Monoclinic Nb2S5 from first principles

Nb2S5 was built from Ta2O5 (C2) by replacing Ta by Nb, then replacing O by S, then relaxing it anew from a structure of space group C2.

Structure relaxed by PBE in a DFT program. Also run on that structure: the hybrid HSE06. Relaxed separately: the machine-learned potential MACE-MPA-0.

Computing times, on virtual CPUs of a shared Intel Xeon (Granite Rapids) server
Method | k-points | One run
PBE | 6×6×7 | 2.6 min on 1 CPU
HSE06 | 4×4×4 | 7.9 min on 1 CPU
MACE-MPA-0 | n/a | under 1 s on 1 CPU
One run is the wall time to compute the 7-atom cell from scratch, at fixed geometry with those k-points, plus any analysis of its bands, orbitals and charges, which differs between methods.

An atom moved by 1.0 Å as the cell relaxed, so its bonds may not be those that it was built with. The cell's proportions changed by 30% as it relaxed. The formation energy's elemental references include the S8 molecule.

Property | PBE | HSE06 | MACE-MPA-0
Band gap (eV) | 0.63 | 1.17 | n/a
Formation energy (eV/atom) | −0.701 | n/a | −0.665
Volume per atom (Å³) | 26.92 | n/a | 27.01
Harmonic-mean electron mass (m_e) | 2.125 | n/a | n/a
Highest TO phonon at Γ (cm⁻¹) | 435 | n/a | 394

In PBE the gap is indirect; the valence edge is mainly S p; the conduction edge is mainly Nb d and S p. The tight-binding model GFN1-xTB has no result, as it relaxes the crystal to another structure.

At 0 K, PBE finds it unstable against strain.

The crystal is monoclinic (C2). Its primitive cell in POSCAR format:
Nb2S5
1.0
5.4889 -3.318 -0.351
5.4889 3.318 -0.351
-5.5397 0 5.5273
S Nb
5 2
Direct
0.6516 0.3484 0.5
0.4264 0.0803 0.8773
0.9369 0.8391 0.698
0.1609 0.0631 0.302
0.9197 0.5736 0.1227
0.2145 0.2009 0.121
0.7991 0.7855 0.879

Nb has 5 S at 2.25 to 2.56 Å.